Relaxed structures: InGa7P5As3

A uniaxial stress strained InGa7P5As3 along [010]. Positive strain is tensile. Indices refer to the conventional cell of the ordered crystal (Cm). The atoms and the rest of the lattice relaxed, so that the only stress is the imposed one.

InGa7P5As3 (Cm), -1% uniaxial strain along [010], relaxed in PBE (VASP):
{"group": "Cm", "cell": {"a": 26.25, "b": 3.955, "c": 6.944, "beta": 95.27}, "sites": [["As", "2a", 0.2178, 0, 0.4085], ["As", "2a", 0.3444, 0.5, 0.2819], ["As", "2a", 0.4692, 0.5, 0.6584], ["Ga", "2a", 0.1224, 0, 0.374], ["Ga", "2a", 0.2498, 0.5, 0.2436], ["Ga", "2a", 0.2532, 0, 0.7563], ["Ga", "2a", 0.3744, 0.5, 0.6314], ["Ga", "2a", 0.3768, 0, 0.1192], ["Ga", "2a", 0.4996, 0.5, 0.0084], ["Ga", "2a", 0.4997, 0, 0.4903], ["In", "2a", 0.1249, 0.5, 0.8723], ["P", "2a", 0.0904, 0, 0.0451], ["P", "2a", 0.0911, 0.5, 0.5163], ["P", "2a", 0.2231, 0.5, 0.9058], ["P", "2a", 0.3448, 0, 0.7834], ["P", "2a", 0.4683, 0, 0.155]]}

InGa7P5As3 (Cm), +1% uniaxial strain along [010], relaxed in PBE (VASP):
{"group": "Cm", "cell": {"a": 26.153, "b": 4.035, "c": 6.905, "beta": 94.83}, "sites": [["As", "2a", 0.0307, 0, 0.3425], ["As", "2a", 0.1554, 0, 0.7191], ["As", "2a", 0.282, 0.5, 0.5923], ["Ga", "2a", 0.0004, 0.5, 0.5089], ["Ga", "2a", 0.0006, 0, 0.9909], ["Ga", "2a", 0.1234, 0.5, 0.8801], ["Ga", "2a", 0.1257, 0, 0.3679], ["Ga", "2a", 0.247, 0.5, 0.243], ["Ga", "2a", 0.2504, 0, 0.7557], ["Ga", "2a", 0.3777, 0.5, 0.6249], ["In", "2a", 0.3754, 0, 0.1263], ["P", "2a", 0.0315, 0.5, 0.8458], ["P", "2a", 0.155, 0.5, 0.2174], ["P", "2a", 0.2768, 0, 0.095], ["P", "2a", 0.4087, 0, 0.4844], ["P", "2a", 0.4094, 0.5, 0.9557]]}

InGa7P5As3 (Cm), +2% uniaxial strain along [010], relaxed in PBE (VASP):
{"group": "Cm", "cell": {"a": 26.105, "b": 4.075, "c": 6.885, "beta": 94.6}, "sites": [["As", "2a", 0.2181, 0, 0.4074], ["As", "2a", 0.3447, 0.5, 0.2805], ["As", "2a", 0.4694, 0.5, 0.657], ["Ga", "2a", 0.1222, 0, 0.3755], ["Ga", "2a", 0.2495, 0.5, 0.2446], ["Ga", "2a", 0.253, 0, 0.7574], ["Ga", "2a", 0.3742, 0.5, 0.6324], ["Ga", "2a", 0.3766, 0, 0.1203], ["Ga", "2a", 0.4993, 0.5, 0.0093], ["Ga", "2a", 0.4996, 0, 0.4914], ["In", "2a", 0.1245, 0.5, 0.8744], ["P", "2a", 0.0907, 0, 0.0439], ["P", "2a", 0.0914, 0.5, 0.5153], ["P", "2a", 0.2233, 0.5, 0.9046], ["P", "2a", 0.345, 0, 0.7823], ["P", "2a", 0.4685, 0, 0.1538]]}

InGa7P5As3 (Cm), +2% uniaxial strain along [010], other dimensions held, relaxed in PBE (VASP):
{"group": "Cm", "cell": {"a": 26.202, "b": 4.075, "c": 6.925, "beta": 95.05}, "sites": [["As", "2a", 0.2181, 0, 0.4071], ["As", "2a", 0.3447, 0.5, 0.2804], ["As", "2a", 0.4694, 0.5, 0.657], ["Ga", "2a", 0.1222, 0, 0.3755], ["Ga", "2a", 0.2495, 0.5, 0.2443], ["Ga", "2a", 0.2529, 0, 0.7572], ["Ga", "2a", 0.3742, 0.5, 0.6323], ["Ga", "2a", 0.3766, 0, 0.1202], ["Ga", "2a", 0.4994, 0.5, 0.0093], ["Ga", "2a", 0.4996, 0, 0.4915], ["In", "2a", 0.1245, 0.5, 0.8746], ["P", "2a", 0.0906, 0, 0.044], ["P", "2a", 0.0914, 0.5, 0.5155], ["P", "2a", 0.2232, 0.5, 0.9046], ["P", "2a", 0.345, 0, 0.7823], ["P", "2a", 0.4685, 0, 0.154]]}
